Relaxed structures: Zr2BC

In Zr2BC, one Zr atom in 14 was replaced by Nb, Hf or Ta. All runs used one cell of 28 atoms, in which the atoms and the lattice relaxed.

Nb substituting for Zr in Zr2BC (R-3m), 1 in 14, relaxed in PBE (GPAW):
{"group": "R3", "cell": {"a": 8.867, "c": 16.767}, "sites": [["B", "3a", 0, 0, 0.9998], ["B", "9b", 0.0486, 0.81, 0.6669], ["B", "9b", 0.1484, 0.4361, 0.9981], ["C", "3a", 0, 0, 0.5], ["C", "9b", 0.0463, 0.8131, 0.1682], ["C", "9b", 0.1427, 0.4278, 0.4999], ["Nb", "3a", 0, 0, 0.2462], ["Zr", "3a", 0, 0, 0.7544], ["Zr", "9b", 0.0469, 0.8089, 0.4208], ["Zr", "9b", 0.049, 0.8096, 0.9126], ["Zr", "9b", 0.1416, 0.4292, 0.754], ["Zr", "9b", 0.1425, 0.4273, 0.246]]}

Hf substituting for Zr in Zr2BC (R-3m), 1 in 14, relaxed in PBE (GPAW):
{"group": "R3", "cell": {"a": 8.877, "c": 16.926}, "sites": [["B", "3a", 0, 0, 0.0001], ["B", "9b", 0.0473, 0.2369, 0.6669], ["B", "9b", 0.1429, 0.7144, 0], ["C", "3a", 0, 0, 0.4999], ["C", "9b", 0.0478, 0.2382, 0.1666], ["C", "9b", 0.1436, 0.7141, 0.4998], ["Hf", "3a", 0, 0, 0.7551], ["Zr", "3a", 0, 0, 0.2453], ["Zr", "9b", 0.0472, 0.2381, 0.9122], ["Zr", "9b", 0.0478, 0.2384, 0.4212], ["Zr", "9b", 0.1425, 0.7139, 0.2453], ["Zr", "9b", 0.1428, 0.7146, 0.7546]]}

Ta substituting for Zr in Zr2BC (R-3m), 1 in 14, relaxed in PBE (GPAW):
{"group": "R3", "cell": {"a": 8.865, "c": 16.766}, "sites": [["B", "3a", 0, 0, 0.9997], ["B", "9b", 0.0485, 0.81, 0.6669], ["B", "9b", 0.1485, 0.4362, 0.9981], ["C", "3a", 0, 0, 0.5001], ["C", "9b", 0.0461, 0.8141, 0.1684], ["C", "9b", 0.143, 0.4278, 0.4999], ["Ta", "3a", 0, 0, 0.2456], ["Zr", "3a", 0, 0, 0.7545], ["Zr", "9b", 0.0466, 0.8087, 0.4209], ["Zr", "9b", 0.0492, 0.8097, 0.9126], ["Zr", "9b", 0.1412, 0.4291, 0.7538], ["Zr", "9b", 0.1424, 0.4272, 0.246]]}
